Relaxed structures: SrReF6

In SrReF6, every Sr atom was replaced by Ca or Ba. Each began in the structure of SrReF6, and the atoms and the lattice relaxed within its symmetry.

SrReF6 (R-3), spin-polarized, relaxed in r2SCAN:
{"group": "R-3", "cell": {"a": 6.13, "c": 15.118}, "sites": [["F", "18f", 0.035, 0.5528, 0.2414], ["Re", "3b", 0, 0, 0.5], ["Sr", "3a", 0, 0, 0]]}

SrReF6 (R-3), spin-polarized, relaxed in HSE06:
{"group": "R-3", "cell": {"a": 6.168, "c": 15.132}, "sites": [["F", "18f", 0.0352, 0.5052, 0.2412], ["Re", "3b", 0, 0, 0.5], ["Sr", "3a", 0, 0, 0]]}

CaReF6 (R-3), spin-polarized, relaxed in r2SCAN:
{"group": "R-3", "cell": {"a": 5.566, "c": 14.752}, "sites": [["Ca", "3a", 0, 0, 0], ["F", "18f", 0.0258, 0.4088, 0.244], ["Re", "3b", 0, 0, 0.5]]}

BaReF6 (R-3), spin-polarized, relaxed in r2SCAN:
{"group": "R-3", "cell": {"a": 6.374, "c": 15.746}, "sites": [["Ba", "3a", 0, 0, 0], ["F", "18f", 0.0472, 0.4846, 0.2385], ["Re", "3b", 0, 0, 0.5]]}

BaReF6 (R-3), spin-polarized, relaxed in PBEsol:
{"group": "R-3", "cell": {"a": 6.346, "c": 15.637}, "sites": [["Ba", "3a", 0, 0, 0], ["F", "18f", 0.0452, 0.5542, 0.2389], ["Re", "3b", 0, 0, 0.5]]}

BaReF6 (R-3), spin-polarized, relaxed in HSE06:
{"group": "R-3", "cell": {"a": 6.404, "c": 15.735}, "sites": [["Ba", "3a", 0, 0, 0], ["F", "18f", 0.0468, 0.501, 0.2384], ["Re", "3b", 0, 0, 0.5]]}

CaReF6 (R-3m), held on the lattice of SrReF6, spin-polarized, relaxed in r2SCAN:
{"group": "R-3m", "cell": {"a": 6.117, "c": 15.127}, "sites": [["Ca", "3a", 0, 0, 0], ["F", "18h", 0.0289, 0.5144, 0.2425], ["Re", "3b", 0, 0, 0.5]]}

CaReF6 (R-3m), held on the lattice of SrReF6, spin-polarized, relaxed in PBEsol:
{"group": "R-3m", "cell": {"a": 6.104, "c": 15.062}, "sites": [["Ca", "3a", 0, 0, 0], ["F", "18h", 0.0287, 0.5144, 0.2426], ["Re", "3b", 0, 0, 0.5]]}

CaReF6 (started in R-3m), held on the lattice of SrReF6, spin-polarized, relaxed in HSE06:
{"group": "Fm-3m", "cell": {"a": 8.734}, "sites": [["Ca", "4a", 0, 0, 0], ["F", "24e", 0, 0, 0.2739], ["Re", "4b", 0, 0, 0.5]]}
